Relaxed structures: Hf2NiC

Films of Hf2NiC were cut with (001) or (110) faces. Each has the bulk's composition, and bare surfaces. Indices refer to the conventional cell of the ordered crystal (Cmcm). The in-plane lattice was held at the bulk's, and all atoms relaxed.

Hf2NiC (Cmcm), relaxed in PBEsol:
{"group": "Cmcm", "cell": {"a": 3.316, "b": 20.194, "c": 3.374}, "sites": [["C", "4c", 0, 0.1929, 0.75], ["Hf", "4c", 0, 0.0831, 0.75], ["Hf", "4c", 0, 0.3041, 0.75], ["Ni", "4c", 0, 0.4588, 0.75]]}

The (001) surface of Hf2NiC (Cmcm), 10.1 Å film, relaxed in r2SCAN:
24
Lattice="10.2816 -0.0064 0 -0.5411 3.2979 0 0 0 21.4214" pbc="T T F"
Ni 0.567 1.786 6.23
Hf 7.963 3 6.404
Hf 3.765 2.311 6.729
C 5.885 2.659 6.733
Hf 1.534 0.252 7.989
Ni 9.135 1.499 7.966
C 3.87 0.635 8.118
Hf 6.168 1.012 8.25
Ni 0.515 1.778 9.771
Hf 3.619 2.287 9.911
Hf 8.182 3.036 9.866
C 5.917 2.664 9.956
C 3.824 0.627 11.465
Hf 6.121 1.004 11.51
Hf 1.559 0.256 11.556
Ni 9.225 1.514 11.65
Hf 3.573 2.28 13.171
C 5.871 2.657 13.303
Hf 8.207 3.04 13.433
Ni 0.605 1.793 13.455
C 3.856 0.633 14.689
Hf 5.975 0.98 14.693
Hf 1.778 0.292 15.017
Ni 9.173 1.505 15.191

The (001) surface of Hf2NiC (Cmcm), 10.1 Å film, relaxed in PBEsol:
24
Lattice="10.2321 -0.0015 0 -0.5369 3.2724 0 0 0 21.4214" pbc="T T F"
Ni 0.553 1.771 6.256
Hf 7.927 2.981 6.423
C 5.86 2.642 6.737
Hf 3.75 2.295 6.752
Hf 1.547 0.254 8.012
Ni 9.107 1.494 7.987
C 3.853 0.632 8.153
Hf 6.138 1.007 8.275
Ni 0.506 1.763 9.779
Hf 3.612 2.273 9.904
C 5.888 2.646 9.945
Hf 8.128 3.014 9.869
C 3.807 0.625 11.476
Hf 6.083 0.998 11.517
Hf 1.567 0.257 11.552
Ni 9.189 1.508 11.643
Hf 3.558 2.264 13.146
C 5.842 2.639 13.269
Ni 0.588 1.777 13.435
Hf 8.148 3.017 13.409
C 3.835 0.629 14.684
Hf 5.946 0.975 14.669
Hf 1.769 0.29 14.998
Ni 9.143 1.5 15.166

The (110) surface of Hf2NiC (Cmcm), 9.8 Å film, relaxed in r2SCAN:
24
Lattice="3.3939 0 0 0 10.2816 0 0 0 22.2753" pbc="T T F"
Hf 0.848 1.843 6.514
C 0.848 3.852 7.074
Hf 0.848 5.984 7.412
Ni 0.848 9.121 7.411
Ni 2.545 0.574 7.822
Hf 2.545 3.608 8.556
C 2.545 5.891 8.793
Hf 2.545 8.198 9.082
Hf 0.848 1.05 9.73
C 0.848 3.279 10.205
Hf 0.848 5.575 10.544
Ni 0.848 8.653 10.953
Ni 2.545 0.011 11.322
Hf 2.545 3.089 11.731
C 2.545 5.386 12.07
Hf 2.545 7.615 12.546
Hf 0.848 0.467 13.193
C 0.848 2.774 13.483
Hf 0.848 5.057 13.72
Ni 0.848 8.091 14.453
Hf 2.545 2.681 14.864
Ni 2.545 9.825 14.864
C 2.545 4.812 15.201
Hf 2.545 6.822 15.762

The (110) surface of Hf2NiC (Cmcm), 9.8 Å film, relaxed in PBEsol:
24
Lattice="3.3743 0 0 0 10.2321 0 0 0 22.2753" pbc="T T F"
Hf 0.844 1.845 6.54
C 0.844 3.848 7.082
Hf 0.844 5.961 7.443
Ni 0.844 9.096 7.447
Ni 2.531 0.56 7.851
Hf 2.531 3.591 8.579
C 2.531 5.865 8.828
Hf 2.531 8.145 9.114
Hf 0.844 1.063 9.738
C 0.844 3.271 10.197
Hf 0.844 5.543 10.542
Ni 0.844 8.617 10.959
Ni 2.531 0.006 11.317
Hf 2.531 3.079 11.733
C 2.531 5.352 12.078
Hf 2.531 7.56 12.537
Hf 0.844 0.477 13.162
C 0.844 2.758 13.447
Hf 0.844 5.032 13.697
Ni 0.844 8.063 14.425
Hf 2.531 2.662 14.832
Ni 2.531 9.759 14.829
C 2.531 4.775 15.193
Hf 2.531 6.778 15.735
